Relaxed structures: NbWS2Se2

The amount of As in NbWS2Se2 was varied, by putting it in place of one Se atom (site 4 of 4) in cells of 24 and 12 atoms. In each cell the atoms and the lattice relaxed.

NbWS2Se2 (Pm), relaxed in PBE+D3(BJ) (VASP):
{"group": "Pm", "cell": {"a": 5.679, "b": 3.282, "c": 12.416, "beta": 90.0}, "sites": [["Nb", "1a", 0.3352, 0, 0.7446], ["Nb", "1b", 0.8294, 0.5, 0.7444], ["S", "1a", 0.334, 0, 0.3789], ["S", "1a", 0.3342, 0, 0.1316], ["S", "1a", 0.6664, 0, 0.6197], ["S", "1b", 0.8345, 0.5, 0.3764], ["Se", "1a", 0.6653, 0, 0.8862], ["Se", "1b", 0.1655, 0.5, 0.6055], ["Se", "1b", 0.1659, 0.5, 0.8841], ["Se", "1b", 0.8344, 0.5, 0.1185], ["W", "1a", 0.6643, 0, 0.2551], ["W", "1b", 0.1709, 0.5, 0.255]]}

As substituting for Se (site 4 of 4) in NbWS2Se2 (Pm), 12.5% As, relaxed in PBE+D3(BJ) (VASP):
24
Lattice="-5.6877 3.2859 -0.0011 5.6877 3.2859 0.0011 -0.0022 -3.2859 -12.2598" pbc="T T T"
Se 0.926 -1.643 -10.879
Se -1.901 -0.013 -10.904
Se 3.787 0.013 -10.903
Se 0.941 1.643 -10.872
Nb -3.782 0.006 -9.151
Nb -0.975 -1.643 -9.128
Nb 1.906 -0.006 -9.15
Nb -0.981 1.643 -9.148
S -1.903 0.004 -7.589
S -1.903 3.282 -7.589
Se -4.745 1.643 -7.415
Se 0.938 1.643 -7.426
S 1.894 -0.01 -4.642
S -0.939 1.643 -4.611
S 4.76 1.643 -4.604
S 1.894 3.296 -4.642
W 0.97 1.643 -3.112
W -1.908 3.28 -3.116
W 3.78 3.291 -3.114
W 0.976 4.929 -3.108
S -3.783 3.29 -1.591
S 1.904 3.281 -1.59
As -0.939 1.643 -1.403
Se -0.945 4.929 -1.432

As substituting for Se (site 4 of 4) in NbWS2Se2 (Pm), 25% As, relaxed in PBE+D3(BJ) (VASP):
12
Lattice="0 -3.2937 0 -5.6879 0 0.0367 0.0795 0 -12.1554" pbc="T T T"
Se -4.79 -1.647 -10.782
Se -1.917 0 -10.823
Nb -0.996 -1.647 -9.055
Nb -3.804 0 -9.074
S -1.918 0 -7.514
Se -4.751 -1.647 -7.329
S -0.846 -1.647 -4.551
S -3.704 0 -4.585
W -1.81 0 -3.052
W -4.611 -1.647 -3.046
S -3.684 0 -1.535
As -0.821 -1.647 -1.367
